Crystal record: PbZnS2 (P-6m2)

PbZnS2 was derived from HgZnS2 (Amm2; itself made from HgTe by substitution) by replacing Hg by Pb.

The geometry is from PBEsol (VASP, 450 eV cutoff) under symmetry constraints. Values from the machine-learned potential MACE-MPA-0 follow a separate relaxation.

Computing times, on virtual CPUs of a shared server
Method | k-points | One run
PBEsol (VASP) | 6×10×10 | 49 s on 1 CPU
r2SCAN (VASP) | 6×10×10 | 6.5 min on 1 CPU
MACE-MPA-0 | n/a | under 1 s on 1 CPU
One run is the wall time to compute the 4-atom cell from scratch, at fixed geometry with those k-points, plus any analysis of its bands, orbitals and charges, which differs between methods.

A machine-learned potential finds that this structure, once disturbed, distorts and gains at least 298 meV per atom. The density of states is a broadened average over interpolated bands, and can be 20% or more from the value at the Fermi level itself. The formation energy's elemental references include the S8 molecule.

Hexagonal, P-6m2 (No. 187), with a = 4.608 Å, c = 5.546 Å
S 1e (2/3, 1/3, 0), 1d (1/3, 2/3, 1/2)
Zn 1c (1/3, 2/3, 0)
Pb 1f (2/3, 1/3, 1/2)

At 0 K, local-orbital LDA in the program SIESTA finds it unstable, with imaginary vibration at the zone centre (down to 107i cm⁻¹).

Property | Method and value
Formation energy (eV/atom) | PBEsol gives −0.280, MACE-MPA-0 gives −0.288
Volume per atom (Å³) | PBEsol gives 25.50, MACE-MPA-0 gives 27.64
Density of states at E_F (states/eV per atom) | PBEsol gives 0.13
Highest phonon at Γ (cm⁻¹) | MACE-MPA-0 gives 255

It has no band gap in PBEsol.